B2Al10AsP7Sb4 (Cm)

This crystal was built from GaAl5As4Sb2 (P3m1; itself made from AlAs by substitution) by replacing 87.5% of the As by P in an ordered pattern, then replacing Ga by B.

Structure relaxed by r2SCAN in the program VASP. Relaxed separately: PBEsol (VASP).

Computing times, on virtual CPUs of a shared Intel Xeon server
Method | k-points | One run
r2SCAN (VASP) | 5×3×5 | 3.6 min on 8 CPUs
PBEsol (VASP) | 5×3×5 | 3.3 min on 4 CPUs
One run is the wall time to compute the 24-atom cell from scratch, at fixed geometry with those k-points, plus any analysis of its bands, orbitals and charges, which differs between methods.

An atom moved by 0.9 Å as the cell relaxed, so its bonds may not be those that it was built with. The formation energy's elemental references include orthorhombic P.

The crystal is monoclinic (Cm). Its primitive cell in extended XYZ format, in Å:
24
Lattice="0 -3.3591 -1.9394 0.0639 -3.55 6.1488 -19.4845 0.1856 -4.2003" pbc="T T T"
Al -18.836 -2.096 -4.128
Al -18.704 -2.089 -0.26
Al -13.053 -2.162 -4.012
Al -13.524 -2.24 0.002
Al -9.974 -3.438 2.077
Al -10.078 -3.35 -1.954
Al -6.906 -5.699 2.113
Al -6.913 -2.228 -0.02
Al -3.18 -3.394 2
Al -3.02 -3.299 -2.043
B -15.74 -0.241 -3.461
B -15.932 -3.127 -2.341
P -16.469 -2.163 -4.011
P -16.42 -1.895 -0.596
P -13.862 -3.478 2.145
P -13.963 -3.269 -2.096
P -10.642 -5.731 2.169
P -7.585 -3.399 2.009
P -7.676 -3.317 -2.013
As -10.953 -2.288 0.085
Sb -4.238 -5.729 2.165
Sb -4.226 -2.228 -0.021
Sb -0.573 -3.409 2.027
Sb -0.294 -6.817 4.05

At 0 K, the machine-learned potential SevenNet-0 finds no imaginary vibration in a supercell of 48 atoms.

Property | r2SCAN | PBEsol
Formation energy (eV/atom) | −0.261 | −0.137
Volume per atom (Å³) | 22.32 | 22.11

It has no band gap in r2SCAN. LMBJ in the program VASP has no result, as it failed a test of convergence. The hybrid SCAN0 in the program VASP has no result, as it ends with partly filled bands, in which exact exchange at long range can trap a run.